Relaxed structures: ScBiSe2Te

A second layer was laid on a sheet of ScBiSe2Te, in different stackings. The atoms and the in-plane lattice relaxed, and the threefold axis kept the layers from sliding.

A sheet of ScBiSe2Te, relaxed in PBE+D3(BJ) (GPAW):
5
Lattice="4.0407 0 0 -2.0204 3.4994 0 0 0 20.0925" pbc="T T F"
Te 0 0 6.658
Sc 0 2.333 8.25
Se 2.02 1.166 9.88
Bi 0 0 11.909
Se 0 2.333 13.511

A sheet of ScBiSe2Te, two layers, parallel, Te over Se, relaxed in PBE+D3(BJ) (GPAW):
10
Lattice="4.0361 0 0 -2.018 3.4954 0 0 0 30.3945" pbc="T T F"
Te 2.018 1.165 6.54
Sc 0 0 8.136
Se 0 2.33 9.764
Bi 2.018 1.165 11.795
Se 0 0 13.403
Te 0 0 17.001
Sc 0 2.33 18.593
Se 2.018 1.165 20.217
Bi 0 0 22.251
Se 0 2.33 23.854

A sheet of ScBiSe2Te, two layers, parallel, Te over a deeper Se, relaxed in PBE+D3(BJ) (GPAW):
10
Lattice="4.0396 0 0 -2.0198 3.4984 0 0 0 29.6945" pbc="T T F"
Te 2.02 1.166 6.568
Sc 0 0 8.163
Se 0 2.332 9.789
Bi 2.02 1.166 11.82
Se 0 0 13.421
Te 0 2.332 16.279
Sc 2.02 1.166 17.876
Se 0 0 19.49
Bi 0 2.332 21.524
Se 2.02 1.166 23.123

A sheet of ScBiSe2Te, two layers, turned 180°, Te over Bi, relaxed in PBE+D3(BJ) (GPAW):
10
Lattice="4.0362 0 0 -2.0181 3.4954 0 0 0 29.6945" pbc="T T F"
Te 2.018 1.165 6.509
Sc 0 0 8.107
Se 0 2.33 9.734
Bi 2.018 1.165 11.767
Se 0 0 13.371
Te 2.018 1.165 16.33
Sc 0 2.33 17.928
Se 0 0 19.546
Bi 2.018 1.165 21.58
Se 0 2.33 23.182

A sheet of ScBiSe2Te, two layers, turned 180°, Te over a deeper Se, relaxed in PBE+D3(BJ) (GPAW):
10
Lattice="4.0386 0 0 -2.0193 3.4976 0 0 0 29.6945" pbc="T T F"
Te 2.019 1.166 6.507
Sc 0 0 8.107
Se 0 2.332 9.729
Bi 2.019 1.166 11.763
Se 0 0 13.365
Te 0 2.332 16.334
Sc 0 0 17.933
Se 2.019 1.166 19.549
Bi 0 2.332 21.583
Se 0 0 23.183
